Relaxed structures: Al3PAsSb

Films of Al3PAsSb were cut with (100) or (110) faces. Each has the bulk's composition, and bare surfaces. Indices refer to the conventional cell of the ordered crystal (C2221). On the tetragonal axes of the simpler crystal in which P and Sb aren't told apart, (100) is of the type {110} and (110) is of the type {112}. The in-plane lattice was held at the bulk's, and all atoms relaxed.

The (100) surface of Al3PAsSb (C2221), 8.7 Å film, relaxed in r2SCAN (VASP):
36
Lattice="17.2427 0 0 0 5.7735 0 0 0 21.5032" pbc="T T F"
Al 8.621 2.887 7.113
Al 10.703 0.972 7.296
Al 6.54 4.802 7.296
As 12.979 1.718 7.629
As 4.263 4.055 7.629
Sb 1.026 0.938 8.025
P 7.088 1.263 7.989
P 10.155 4.511 7.989
Sb 16.217 4.835 8.025
Al 5.509 2.641 9.19
Al 11.733 3.133 9.19
Al 8.621 0 9.302
Al 14.181 0.316 9.264
Al 3.062 5.457 9.264
Al 0 2.887 9.598
As 4.082 1.443 10.752
Sb 10.263 1.443 10.752
P 15.658 1.443 10.752
P 1.584 4.33 10.752
Sb 6.979 4.33 10.752
As 13.161 4.33 10.752
Al 0 0 11.905
Al 14.181 2.57 12.239
Al 8.621 2.887 12.201
Al 3.062 3.203 12.239
Al 5.509 0.246 12.313
Al 11.733 5.527 12.313
P 7.088 1.624 13.514
Sb 1.026 1.949 13.479
Sb 16.217 3.825 13.479
P 10.155 4.15 13.514
As 12.979 1.168 13.874
As 4.263 4.605 13.874
Al 10.703 1.915 14.207
Al 6.54 3.859 14.207
Al 8.621 0 14.391

The (100) surface of Al3PAsSb (C2221), 8.7 Å film, relaxed in PBEsol (VASP):
36
Lattice="17.2189 0 0 0 5.77 0 0 0 21.5032" pbc="T T F"
Al 8.609 2.885 7.244
Al 10.67 1.062 7.412
Al 6.549 4.708 7.412
As 12.987 1.81 7.577
As 4.232 3.96 7.577
P 7.041 1.215 7.956
P 10.178 4.555 7.956
Sb 1.047 0.908 8.274
Sb 16.172 4.862 8.274
Al 5.521 2.599 9.179
Al 11.697 3.171 9.179
Al 8.609 0 9.286
Al 14.02 0.389 9.259
Al 3.199 5.381 9.259
Al 0 2.885 9.78
As 4.077 1.442 10.752
Sb 10.263 1.442 10.752
P 15.568 1.442 10.752
P 1.651 4.327 10.752
Sb 6.956 4.327 10.752
As 13.142 4.327 10.752
Al 0 0 11.724
Al 14.02 2.496 12.244
Al 8.609 2.885 12.217
Al 3.199 3.274 12.244
Al 5.521 0.286 12.324
Al 11.697 5.484 12.324
Sb 1.047 1.977 13.229
Sb 16.172 3.793 13.229
P 7.041 1.67 13.547
P 10.178 4.1 13.547
As 12.987 1.075 13.926
As 4.232 4.695 13.926
Al 10.67 1.823 14.092
Al 6.549 3.947 14.092
Al 8.609 0 14.259

The (110) surface of Al3PAsSb (C2221), 11.0 Å film, relaxed in r2SCAN (VASP):
24
Lattice="5.7735 0 0 0 9.0936 0 0 0 23.0162" pbc="T T F"
Sb 1.729 8.158 6.368
As 3.876 6.318 7.169
Al 0.286 5.025 7.348
Al 2.584 1.009 7.899
P 1.505 3.101 8.263
Al 5.667 7.733 8.309
Al 2.769 5.103 9.063
P 4.435 0.485 9.235
Al 0.059 2.268 9.989
As 1.415 6.895 10.134
Sb 4.362 4.21 10.992
Al 3.067 8.572 10.954
Sb 1.475 1.315 12.025
Al 0.181 6.046 12.062
As 4.301 7.724 12.882
Al 2.946 3.257 13.027
P 1.548 5.04 13.781
Al 5.656 0.422 13.953
Al 2.78 6.885 14.707
P 4.392 2.424 14.754
Al 5.471 4.516 15.117
Al 3.173 0.5 15.668
As 0.989 8.3 15.848
Sb 4.616 6.46 16.649

The (110) surface of Al3PAsSb (C2221), 11.0 Å film, relaxed in PBEsol (VASP):
24
Lattice="5.77 0 0 0 9.0815 0 0 0 23.0162" pbc="T T F"
Sb 1.73 8.132 6.379
As 3.808 6.363 7.16
Al 5.723 4.833 7.879
Al 2.593 0.941 7.964
P 1.58 3.069 8.275
Al 5.659 7.699 8.305
Al 2.757 5.127 9.054
P 4.509 0.498 9.241
Al 0.161 2.252 10.015
As 1.423 6.92 10.141
Sb 4.43 4.232 10.932
Al 3.131 8.559 10.93
Sb 1.545 1.285 12.084
Al 0.246 6.04 12.086
As 4.308 7.679 12.875
Al 3.046 3.265 13.002
P 1.624 5.019 13.775
Al 5.642 0.391 13.962
P 4.465 2.449 14.742
Al 2.774 6.9 14.711
Al 2.838 0.685 15.137
Al 5.478 4.577 15.052
As 0.923 8.236 15.856
Sb 4.615 6.467 16.637
